LiAgGa2S4 (I-4)

This crystal was derived from LiAgAl2S4 (I-4) by replacing Al by Ga.

How was it computed?
The geometry is from HSE06 (our DFT code, 420 eV cutoff) under symmetry constraints. Values from r2SCAN (our DFT code), the machine-learned potential PET-OMAD-S+D3(BJ) and rSCAN (GPAW) follow a separate relaxation.

Computing times, on virtual CPUs of a shared AMD EPYC server
Method | k-points | One run
HSE06 (our DFT code) | 6×6×6 | 64 s on 4 CPUs
r2SCAN (our DFT code) | 6×6×6 | 55 s on 1 CPU
rSCAN (GPAW) | 6×6×6 | not given
DD-r2SCANH (our DFT code) | 4×4×4 | 55 s on 2 CPUs
PET-OMAD-S+D3(BJ) | n/a | under 1 s on 1 CPU
One run is the wall time to compute the 8-atom cell from scratch, at fixed geometry with those k-points, plus any analysis of its bands, orbitals and charges, which differs between methods. One run of DD-r2SCANH (our DFT code) leaves out the run for its permittivity.

The formation energy's elemental references include the S8 molecule.

Where are the atoms?
The crystal is tetragonal (I-4). Its primitive cell in fractional coordinates:
a, b, c = 6.561, 6.561, 6.561 Å; α, β, γ = 128.69°, 128.69°, 75.51°
Li 0 0 0
Ga 0.5 0.5 0
Ga 0.75 0.25 0.5
S 0.4024 0.8785 0.0401
S 0.1215 0.1615 0.5239
S 0.8385 0.3623 0.9599
S 0.6377 0.5976 0.4761
Ag 0.25 0.75 0.5

Li has 4 S at 2.45 Å; Ga has 4 S at 2.29 Å; Ag has 4 S at 2.55 Å.

What does the calculation predict?
Property | HSE06 | r2SCAN | PET-OMAD-S+D3(BJ) | rSCAN
Band gap (eV) | 3.19 | 2.54 | n/a | 2.45
Formation energy (eV/atom) | −0.906 | −0.935 | −0.857 | −0.928
Volume per atom (Å³) | 20.93 | 20.77 | 19.58 | 20.90
Bulk modulus (GPa) | 55 | 57 | 61 | n/a
Harmonic-mean electron mass (m_e) | n/a | 0.257 | n/a | 0.254
Shear modulus (GPa) | 24 | 23 | 21 | n/a
Debye temperature from elasticity (K) | 303 | 298 | 282 | n/a

In HSE06 the gap is direct. AK13 in the program VASP disagrees on the harmonic-mean electron mass, giving 0.523 m_e.

What is known of its stability?
At 0 K, PBEsol in our DFT code finds no imaginary vibration at the zone centre.